Tetragonal FeMnVO6 from first principles

The starting structure is that of FeVSbO6 (P42nm), with Sb replaced by Mn.

Method
VASP relaxed the atoms and the lattice in PBE+U, with PBE PAW potentials (O, V_pv, Mn_pv, Fe_pv), a 520 eV cutoff, Gaussian smearing of 0.05 eV, U = 3.25 eV on V d, U = 3.9 eV on Mn d, U = 5.3 eV on Fe d and 5×5×3 k-points along the computed cell's own vectors. r2SCAN was run once at that geometry, with no U, from the same starting spins. The spins are collinear and spin–orbit coupling is left out, so no moment has an orbital part. An atom's moment is the part within a sphere round it, so the atoms' moments needn't add up to the cell's. In a test, such moments on V to Ni lay typically 0.2 to 0.4 μB from measured ordered moments. In a test, a search of spin orders like the one below ended with antiparallel spins for three in four known antiferromagnets, and with parallel ones for seven in eight ferromagnets.

Computing times, on virtual CPUs of a shared server
Method | k-points | Work | Runs | Total CPU time
PBE+U (VASP) | 5×5×3 | 1 cell of 18 atoms, relaxed | 7 | 39 min
r2SCAN (VASP) | 5×5×3 | 1 cell of 18 atoms, fixed geometry | 1 | 14 min
A total includes any relaxation, mostly from another method's geometry, and further runs for band edges, spin states, other properties or references, whose cells and meshes can differ.

The PBE+U formation energy is against the pure elements, each relaxed by the same method but with no U on V, Mn or Fe. It includes the fitted corrections of Wang et al. (2021) that the Materials Project uses: −0.687 eV for each O, −1.700 eV for each V, −1.668 eV for each Mn and −2.256 eV for each Fe. In a test on known compounds, such values lay typically 0.05 eV per atom from measured enthalpies, and over 0.18 in one case of ten. It doesn't show whether the crystal is stable against other compounds.

Structure
The crystal is tetragonal (P42nm). Its 18-atom cell in fractional coordinates:
a, b, c = 4.562, 4.562, 8.798 Å; α, β, γ = 90°, 90°, 90°
O 0.6867 0.3133 0.1643
O 0.3133 0.6867 0.1643
O 0.8133 0.8133 0.6643
O 0.1867 0.1867 0.6643
O 0.7006 0.2994 0.4944
O 0.2994 0.7006 0.4944
O 0.7994 0.7994 0.9944
O 0.2006 0.2006 0.9944
O 0.701 0.299 0.8437
O 0.299 0.701 0.8437
O 0.799 0.799 0.3437
O 0.201 0.201 0.3437
V 0.5 0.5 0.9975
V 0 0 0.4975
Mn 0 0 0.8335
Mn 0.5 0.5 0.3335
Fe 0 0 0.1644
Fe 0.5 0.5 0.6644

Spin moments in μB, in the same order of atoms:
PBE+U: 0.09 0.09 0.09 0.09 0.11 0.11 0.11 0.11 0.11 0.11 0.11 0.11 0.01 0.01 −2.97 −2.97 4.27 4.27
r2SCAN: 0.07 0.07 0.07 0.07 0.11 0.11 0.11 0.11 0.11 0.11 0.11 0.11 0.06 0.06 −2.72 −2.72 4.03 4.03

Results
Property | Method and value
Net spin moment of the 18-atom cell | PBE+U gives 4.00 μB, r2SCAN gives 4.00 μB
Formation energy | PBE+U gives −1.931 eV/atom
Volume | PBE+U gives 10.17 Å³ per atom

In PBE+U the state given has antiparallel spins that don't cancel, and a gap at the computed k-points. Its spins started with sizes of 5 μB on Mn and 5 μB on Fe. The crystal was first relaxed from a start with parallel spins, and two other patterns of signs were then tried at that geometry. The lower lay 3 meV per atom of Fe or Mn below the first state, so it was relaxed in its turn and is the one given. The first had parallel spins, with a net moment of 16.00 μB for this cell. So small a difference leaves the true order open. The relaxation kept the symmetry of the atoms and their starting spins. Any distortions of under 0.02 Å were then averaged out.